Relaxed structures: BN

Biaxial strain was applied to BN in the (0001) plane. Positive strain is tensile. The atoms and the rest of the lattice relaxed, so that the only stress is the imposed one.

BN (P63/mmc), unstable to distortion according to a learned potential, relaxed in optB88-vdW (CP2K):
{"group": "P6_3/mmc", "cell": {"a": 2.511, "c": 6.619}, "sites": [["B", "2b", 0, 0, 0.25], ["N", "2d", "1/3", "2/3", 0.75]]}

BN (P63/mmc), -0.5% biaxial strain in the (0001) plane, relaxed in r2SCAN+rVV10 (VASP):
{"group": "P6_3/mmc", "cell": {"a": 2.489, "c": 6.525}, "sites": [["B", "2b", 0, 0, 0.25], ["N", "2d", "1/3", "2/3", 0.75]]}

BN (P63/mmc), -0.5% biaxial strain in the (0001) plane, relaxed in LDA (Quantum ESPRESSO):
{"group": "P6_3/mmc", "cell": {"a": 2.475, "c": 6.503}, "sites": [["B", "2b", 0, 0, 0.25], ["N", "2d", "1/3", "2/3", 0.75]]}

BN (P63/mmc), -0.5% biaxial strain in the (0001) plane, relaxed in optB88-vdW (CP2K):
{"group": "P6_3/mmc", "cell": {"a": 2.499, "c": 6.614}, "sites": [["B", "2b", 0, 0, 0.25], ["N", "2d", "1/3", "2/3", 0.75]]}

BN (P63/mmc), +0.5% biaxial strain in the (0001) plane, relaxed in r2SCAN+rVV10 (VASP):
{"group": "P6_3/mmc", "cell": {"a": 2.514, "c": 6.538}, "sites": [["B", "2b", 0, 0, 0.25], ["N", "2d", "1/3", "2/3", 0.75]]}

BN (P63/mmc), +0.5% biaxial strain in the (0001) plane, relaxed in LDA (Quantum ESPRESSO):
{"group": "P6_3/mmc", "cell": {"a": 2.5, "c": 6.514}, "sites": [["B", "2b", 0, 0, 0.25], ["N", "2d", "1/3", "2/3", 0.75]]}

BN (P63/mmc), +0.5% biaxial strain in the (0001) plane, relaxed in optB88-vdW (CP2K):
{"group": "P6_3/mmc", "cell": {"a": 2.524, "c": 6.624}, "sites": [["B", "2b", 0, 0, 0.25], ["N", "2d", "1/3", "2/3", 0.75]]}

BN (P63/mmc), +1% biaxial strain in the (0001) plane, relaxed in r2SCAN+rVV10 (VASP):
{"group": "P6_3/mmc", "cell": {"a": 2.526, "c": 6.545}, "sites": [["B", "2b", 0, 0, 0.25], ["N", "2d", "1/3", "2/3", 0.75]]}

BN (P63/mmc), +1% biaxial strain in the (0001) plane, relaxed in LDA (Quantum ESPRESSO):
{"group": "P6_3/mmc", "cell": {"a": 2.513, "c": 6.519}, "sites": [["B", "2b", 0, 0, 0.25], ["N", "2d", "1/3", "2/3", 0.75]]}

BN (P63/mmc), +1% biaxial strain in the (0001) plane, relaxed in optB88-vdW (CP2K):
{"group": "P6_3/mmc", "cell": {"a": 2.536, "c": 6.629}, "sites": [["B", "2b", 0, 0, 0.25], ["N", "2d", "1/3", "2/3", 0.75]]}

BN (P63/mmc), +1% biaxial strain in the (0001) plane, other dimensions held, relaxed in r2SCAN+rVV10 (VASP):
{"group": "P6_3/mmc", "cell": {"a": 2.526, "c": 6.532}, "sites": [["B", "2b", 0, 0, 0.25], ["N", "2d", "1/3", "2/3", 0.75]]}

BN (P63/mmc), +1% biaxial strain in the (0001) plane, other dimensions held, relaxed in LDA (Quantum ESPRESSO):
{"group": "P6_3/mmc", "cell": {"a": 2.513, "c": 6.51}, "sites": [["B", "2b", 0, 0, 0.25], ["N", "2d", "1/3", "2/3", 0.75]]}

BN (P63/mmc), +1% biaxial strain in the (0001) plane, other dimensions held, relaxed in optB88-vdW (CP2K):
{"group": "P6_3/mmc", "cell": {"a": 2.536, "c": 6.619}, "sites": [["B", "2b", 0, 0, 0.25], ["N", "2d", "1/3", "2/3", 0.75]]}
